Trigonal Y2Co11Ni6 from first principles

The starting structure is that of Y2Co17 (R-3m), with the Co on one of its sites replaced by Ni.

VASP relaxed the atoms and the lattice in PBE, with PBE PAW potentials (Co, Ni_pv, Y_sv), a 520 eV cutoff, Gaussian smearing of 0.1 eV and 4×4×4 k-points along the computed cell's own vectors. The spins are collinear and spin–orbit coupling is left out, so no moment has an orbital part. An atom's moment is the part within a sphere round it, so the atoms' moments needn't add up to the cell's. In a test, such moments on V to Ni lay typically 0.2 to 0.4 μB from measured ordered moments.

Computing times, on virtual CPUs of a shared server
Method | k-points | Work | Runs | Total CPU time
PBE (VASP) | 4×4×4 | 1 cell of 19 atoms, relaxed | 2 | 46 min
A total includes any relaxation, mostly from another method's geometry, and further runs for band edges, spin states, other properties or references, whose cells and meshes can differ.

The PBE formation energy is against the pure elements, each relaxed by the same method, and has no fitted corrections. In a test on known compounds, such values lay typically 0.05 eV per atom from measured enthalpies, and over 0.18 in one case of ten. It doesn't show whether the crystal is stable against other compounds.

The crystal is trigonal, R-3m (No. 166, hexagonal axes), with a = 8.329 Å, c = 11.953 Å. These and the sites are of the conventional cell, and the computed one has 19 atoms.

Element | Site | Position | Spin moment in PBE (μB)
Co | 9d | 0, 1/2, 1/2 | 1.56
Co | 18f | 0, 0.2836, 0 | 1.57
Co | 6c | 0, 0, 0.0976 | 1.65
Ni | 18h | 0.5020, 0.0040, 0.1488 | 0.49
Y | 6c | 0, 0, 0.3455 | −0.24

Net spin moment of the 19-atom cell: PBE gives 19.20 μB
Formation energy: PBE gives −0.152 eV/atom
Volume: PBE gives 12.60 Å³ per atom

In PBE the state given has parallel spins, and no gap or one of under 0.1 eV. Its spins started with sizes of 2.5 μB on Co and 1.5 μB on Ni. The crystal was relaxed from a start with parallel spins. No other order was tried, so the true one is left open. The relaxation kept the symmetry of the atoms and their starting spins. Any distortions of under 0.02 Å were then averaged out.